Relaxed structures: NiPt

Films of NiPt with (11-20) faces were cut to different thicknesses. Each has the bulk's composition, and bare surfaces. The in-plane lattice was held at the bulk's, and all atoms relaxed.

NiPt (P-6m2), spin-polarized, relaxed in PBE (VASP):
{"group": "P-6m2", "cell": {"a": 2.721, "c": 4.247}, "sites": [["Ni", "1a", 0, 0, 0], ["Pt", "1d", "1/3", "2/3", 0.5]]}

The (11-20) surface of NiPt (P-6m2), 5.4 Å film, spin-polarized, relaxed in PBE (VASP):
8
Lattice="4.2465 0 0 0 4.7132 0 0 0 17.087" pbc="T T F"
Pt 2.123 0.854 6.525
Ni 0 2.237 6.812
Pt 2.123 3.219 7.802
Ni 0 4.687 7.833
Pt 2.123 0.863 9.285
Ni 0 2.331 9.254
Ni 0 4.594 10.275
Pt 2.123 3.21 10.562

The (11-20) surface of NiPt (P-6m2), 6.8 Å film, spin-polarized, relaxed in PBE (VASP):
10
Lattice="4.2465 0 0 0 4.7132 0 0 0 18.4494" pbc="T T F"
Pt 2.123 0.849 6.57
Ni 0 2.201 6.813
Pt 2.123 3.212 7.779
Ni 0 4.67 7.895
Pt 2.123 0.825 9.225
Ni 0 2.447 9.225
Ni 0 4.67 10.555
Pt 2.123 3.212 10.67
Ni 0 2.201 11.637
Pt 2.123 0.849 11.879

The (11-20) surface of NiPt (P-6m2), 8.2 Å film, spin-polarized, relaxed in PBE (VASP):
12
Lattice="4.2465 0 0 0 4.7132 0 0 0 19.8117" pbc="T T F"
Pt 2.123 0.839 6.546
Ni 0 2.186 6.829
Pt 2.123 3.206 7.8
Ni 0 4.658 7.927
Pt 2.123 0.835 9.217
Ni 0 2.416 9.259
Ni 0 0.059 10.553
Pt 2.123 3.192 10.595
Ni 0 2.301 11.885
Pt 2.123 0.849 12.012
Ni 0 4.542 12.983
Pt 2.123 3.196 13.266

The (11-20) surface of NiPt (P-6m2), 9.5 Å film, spin-polarized, relaxed in PBE (VASP):
14
Lattice="4.2465 0 0 0 4.7132 0 0 0 21.1741" pbc="T T F"
Pt 2.123 0.824 6.574
Ni 0 2.171 6.845
Pt 2.123 3.192 7.779
Ni 0 4.642 7.932
Pt 2.123 0.832 9.24
Ni 0 2.419 9.278
Ni 0 0.061 10.587
Pt 2.123 3.2 10.587
Pt 2.123 0.832 11.934
Ni 0 2.419 11.896
Ni 0 4.642 13.242
Pt 2.123 3.192 13.395
Ni 0 2.171 14.329
Pt 2.123 0.824 14.6
